PdAuCu2In4Sn8 (C2/m)

PdAuCu2In4Sn8 was modelled from AuCuIn2Sn4 (P2/m; itself made from AuSn by substitution) by replacing 50% of the Au by Pd in an ordered pattern.

We optimised the atoms and lattice with plane-wave r2SCAN in VASP, keeping the symmetry. For comparison we relaxed it with PBEsol (GPAW) and the machine-learned potential PET-OMat-S.

Computing times, on virtual CPUs of a shared Intel Xeon server
Method | k-points | One run
r2SCAN (VASP) | 5×5×5 | not given
r2SCAN (GPAW) | 5×5×5 | 23 min on 8 CPUs
PBEsol (GPAW) | 5×5×5 | 5.7 min on 8 CPUs
MS-B86bl (VASP) | 5×5×5 | not given
PET-OMat-S | n/a | under 1 s on 1 CPU
One run is the wall time to compute the 16-atom cell from scratch, at fixed geometry with those k-points, plus any analysis of its bands, orbitals and charges, which differs between methods.

The density of states is a broadened average over interpolated bands, and can be 20% or more from the value at the Fermi level itself. The k-mesh alone can make changes of about 3% in the density of states, so its trend here is hardly resolved.

The crystal is monoclinic, C2/m (No. 12), with a = 11.518 Å, b = 8.604 Å, c = 9.626 Å, β = 124.7°. Its sites are Cu 4i (0.2573, 0, 0.506); In 4g (0, 0.260, 0), 4e (1/4, 1/4, 0); Sn 8j (0.0674, 0.241, 0.366), 4i (0.7365, 0, 0.215), 4i (0.2224, 0, 0.208); Pd 2c (0, 0, 1/2); Au 2d (0, 1/2, 1/2).

At 0 K, PET-OMat-S finds a vibration that is very soft or unstable. In r2SCAN it is unstable against its elements.

Formation energy (eV/atom): r2SCAN gives 0.024, PBEsol gives −0.039, PET-OMat-S gives −0.024
Volume per atom (Å³): r2SCAN gives 24.50, PBEsol gives 23.85, PET-OMat-S gives 25.39
Bulk modulus (GPa): PET-OMat-S gives 48
Density of states within 0.4 eV of E_F (states/eV per atom): r2SCAN gives 0.43, PBEsol gives 0.45

It has no band gap in r2SCAN.